Relaxed structures: KAg2BN2

In KAg2BN2, every Ag atom was replaced by Na, Cu or Au. Each began in the structure of KAg2BN2, and the atoms and the lattice relaxed within its symmetry.

KAg2BN2 (I4/mmm), unstable to distortion according to a learned potential, relaxed in r2SCAN (VASP):
{"group": "I4/mmm", "cell": {"a": 4.169, "c": 10.433}, "sites": [["Ag", "4d", 0, 0.5, 0.25], ["B", "2a", 0, 0, 0], ["K", "2b", 0, 0, 0.5], ["N", "4e", 0, 0, 0.1284]]}

KCu2BN2 (I4/mmm), unstable to distortion according to a learned potential, relaxed in r2SCAN (VASP):
{"group": "I4/mmm", "cell": {"a": 3.907, "c": 9.454}, "sites": [["B", "2a", 0, 0, 0], ["Cu", "4d", 0, 0.5, 0.25], ["K", "2b", 0, 0, 0.5], ["N", "4e", 0, 0, 0.1423]]}

KCu2BN2 (I4/mmm), unstable to distortion according to a learned potential, relaxed in PBEsol (VASP):
{"group": "I4/mmm", "cell": {"a": 3.836, "c": 9.506}, "sites": [["B", "2a", 0, 0, 0], ["Cu", "4d", 0, 0.5, 0.25], ["K", "2b", 0, 0, 0.5], ["N", "4e", 0, 0, 0.1424]]}

KAu2BN2 (I4/mmm), unstable to distortion according to a learned potential, relaxed in PBEsol (VASP):
{"group": "I4/mmm", "cell": {"a": 4.067, "c": 10.865}, "sites": [["Au", "4d", 0, 0.5, 0.25], ["B", "2a", 0, 0, 0], ["K", "2b", 0, 0, 0.5], ["N", "4e", 0, 0, 0.1237]]}

KNa2BN2 (I4/mmm), held on the lattice of KAg2BN2, relaxed in r2SCAN (VASP):
{"group": "I4/mmm", "cell": {"a": 4.169, "c": 10.433}, "sites": [["B", "2a", 0, 0, 0], ["K", "2b", 0, 0, 0.5], ["N", "4e", 0, 0, 0.1289], ["Na", "4d", 0, 0.5, 0.25]]}

KNa2BN2 (I4/mmm), held on the lattice of KAg2BN2, relaxed in PBEsol (VASP):
{"group": "I4/mmm", "cell": {"a": 4.112, "c": 10.37}, "sites": [["B", "2a", 0, 0, 0], ["K", "2b", 0, 0, 0.5], ["N", "4e", 0, 0, 0.13], ["Na", "4d", 0, 0.5, 0.25]]}
